Relaxed structures: V3Se4

Films of V3Se4 with (010) faces were cut to different thicknesses. Each has the bulk's composition, and bare surfaces. The in-plane lattice was held at the bulk's, and all atoms relaxed.

V3Se4 (C2/m), spin-polarized, not the ground state, relaxed in PBEsol:
{"group": "C2/m", "cell": {"a": 13.057, "b": 3.334, "c": 6.085, "beta": 115.63}, "sites": [["Se", "4i", 0.105, 0, 0.4501], ["Se", "4i", 0.1414, 0.5, 0.9769], ["V", "2a", 0, 0, 0], ["V", "4i", 0.2442, 0.5, 0.6778]]}

V3Se4 (C2/m), spin-polarized, not the ground state, relaxed in r2SCAN (doubtful):
{"group": "C2/m", "cell": {"a": 13.196, "b": 3.673, "c": 6.4, "beta": 117.02}, "sites": [["Se", "4i", 0.1156, 0, 0.4506], ["Se", "4i", 0.1358, 0.5, 0.9779], ["V", "2a", 0, 0, 0], ["V", "4i", 0.2406, 0.5, 0.7086]]}

The (010) surface of V3Se4 (C2/m), 5.0 Å film, spin-polarized, not the ground state, relaxed in PBEsol:
21
Lattice="11.7802 0.0014 0 -0.226 6.0811 0 0 0 16.3344" pbc="T T F"
Se 7.552 1.677 6.188
Se 4.002 4.406 6.188
Se 1.596 0.635 6.337
Se 9.958 5.448 6.337
V 2.796 2.542 7.101
V 5.777 3.041 7.113
V 8.758 3.541 7.101
V 0 0 8.167
V 8.826 0.556 8.167
Se 4.616 1.216 8.167
Se 10.539 2.285 8.167
Se 1.015 3.797 8.167
Se 6.938 4.866 8.167
V 2.728 5.527 8.167
V 2.796 2.542 9.234
V 5.777 3.041 9.222
V 8.758 3.541 9.234
Se 1.596 0.635 9.998
Se 9.958 5.448 9.998
Se 7.552 1.677 10.147
Se 4.002 4.406 10.147

The (010) surface of V3Se4 (C2/m), 5.0 Å film, spin-polarized, not the ground state, relaxed in r2SCAN (doubtful):
21
Lattice="12.0782 0.0772 0 -0.1926 6.156 0 0 0 16.3344" pbc="T T F"
Se 7.768 1.829 6.153
Se 4.118 4.404 6.153
Se 1.647 0.696 6.297
Se 10.239 5.537 6.297
V 2.869 2.561 7.071
V 5.943 3.117 7.129
V 9.017 3.672 7.071
V 0 0 8.167
V 9.06 0.602 8.167
Se 4.724 1.279 8.167
Se 10.763 2.406 8.167
Se 1.123 3.827 8.167
Se 7.162 4.954 8.167
V 2.826 5.631 8.167
V 5.943 3.117 9.205
V 2.869 2.561 9.263
V 9.017 3.672 9.263
Se 1.647 0.696 10.037
Se 10.239 5.537 10.037
Se 7.768 1.829 10.182
Se 4.118 4.404 10.182

The (010) surface of V3Se4 (C2/m), 6.7 Å film, spin-polarized, not the ground state, relaxed in PBEsol (doubtful):
28
Lattice="11.7802 0.0014 0 -0.226 6.0811 0 0 0 18.0016" pbc="T T F"
Se 7.47 1.388 6.139
Se 4.084 4.695 6.139
Se 1.628 0.99 6.225
Se 9.926 5.092 6.225
V 5.777 3.041 6.791
V 2.771 2.932 7.038
V 8.783 3.151 7.038
V 0 0 7.881
V 8.802 0.231 8.125
V 2.752 5.852 8.125
Se 10.446 2.053 8.238
Se 1.108 4.029 8.238
Se 4.377 1.865 8.345
Se 7.177 4.217 8.345
Se 1.4 1.176 9.656
Se 10.154 4.906 9.656
Se 7.111 0.989 9.764
Se 4.443 5.093 9.764
V 8.755 2.812 9.877
V 2.799 3.271 9.877
V 5.777 3.041 10.121
V 3.006 0.109 10.964
V 8.549 5.973 10.964
V 0 0 11.211
Se 4.149 2.051 11.776
Se 7.405 4.031 11.776
Se 10.087 1.655 11.863
Se 1.467 4.428 11.863

The (010) surface of V3Se4 (C2/m), 6.7 Å film, spin-polarized, not the ground state, relaxed in r2SCAN (doubtful):
28
Lattice="12.0782 0.0772 0 -0.1926 6.156 0 0 0 18.0016" pbc="T T F"
Se 7.686 1.48 5.785
Se 4.2 4.753 5.785
Se 1.565 1.026 6.093
Se 10.32 5.207 6.093
V 5.943 3.117 6.496
V 2.845 2.966 6.739
V 9.04 3.267 6.739
V 8.886 0.26 7.709
V 3 5.974 7.709
V 0 0 7.833
Se 4.531 1.97 8.168
Se 10.541 2.099 8.205
Se 1.344 4.134 8.205
Se 7.355 4.263 8.168
Se 1.412 1.146 9.833
Se 7.48 1.094 9.797
Se 4.406 5.139 9.797
Se 10.473 5.087 9.833
V 5.943 3.117 10.169
V 9.135 2.934 10.292
V 2.75 3.299 10.292
V 3.097 0.151 11.262
V 8.788 6.082 11.262
V 0 0 11.506
Se 4.378 2.091 11.909
Se 7.508 4.143 11.909
Se 10.335 1.714 12.217
Se 1.55 4.519 12.217

The (010) surface of V3Se4 (C2/m), 8.3 Å film, spin-polarized, not the ground state, relaxed in PBEsol (doubtful):
35
Lattice="11.7802 0.0014 0 -0.226 6.0811 0 0 0 19.6688" pbc="T T F"
Se 7.517 1.493 6.046
Se 4.037 4.589 6.046
Se 1.54 0.892 6.259
Se 10.014 5.19 6.259
V 5.777 3.041 6.82
V 2.743 2.81 6.985
V 8.811 3.272 6.985
V 0 0 8.029
V 8.804 0.358 8
V 2.75 5.725 8
Se 4.401 1.726 8.23
Se 10.487 2.144 8.193
Se 1.067 3.939 8.193
Se 7.153 4.357 8.23
Se 1.601 0.869 9.834
Se 7.266 1.08 9.834
V 8.812 2.928 9.834
V 5.777 3.041 9.834
V 2.742 3.155 9.834
Se 4.288 5.003 9.834
Se 9.953 5.213 9.834
Se 4.401 1.726 11.439
Se 7.153 4.357 11.439
Se 10.487 2.144 11.475
Se 1.067 3.939 11.475
V 0 0 11.639
V 8.804 0.358 11.669
V 2.75 5.725 11.669
V 2.743 2.81 12.684
V 8.811 3.272 12.684
V 5.777 3.041 12.849
Se 1.54 0.892 13.409
Se 10.014 5.19 13.409
Se 7.517 1.493 13.623
Se 4.037 4.589 13.623

The (010) surface of V3Se4 (C2/m), 8.3 Å film, spin-polarized, not the ground state, relaxed in r2SCAN (doubtful):
35
Lattice="12.0782 0.0772 0 -0.1926 6.156 0 0 0 19.6688" pbc="T T F"
Se 7.692 1.534 5.837
Se 4.193 4.699 5.837
Se 1.575 0.945 6.078
Se 10.311 5.288 6.078
V 5.943 3.117 6.601
V 2.839 2.886 6.709
V 9.047 3.348 6.709
V 8.998 0.358 7.801
V 2.888 5.875 7.801
V 0 0 7.91
Se 4.51 1.846 8.106
Se 10.649 2.244 8.073
Se 1.236 3.989 8.073
Se 7.376 4.387 8.106
Se 1.602 0.817 9.834
Se 7.576 1.191 9.834
V 2.82 3.036 9.834
V 5.943 3.117 9.834
V 9.066 3.197 9.834
Se 4.31 5.043 9.834
Se 10.283 5.416 9.834
Se 4.51 1.846 11.562
Se 10.649 2.244 11.596
Se 1.236 3.989 11.596
Se 7.376 4.387 11.562
V 0 0 11.759
V 8.998 0.358 11.868
V 2.888 5.875 11.868
V 2.839 2.886 12.96
V 9.047 3.348 12.96
V 5.943 3.117 13.068
Se 1.575 0.945 13.591
Se 10.311 5.288 13.591
Se 7.692 1.534 13.832
Se 4.193 4.699 13.832
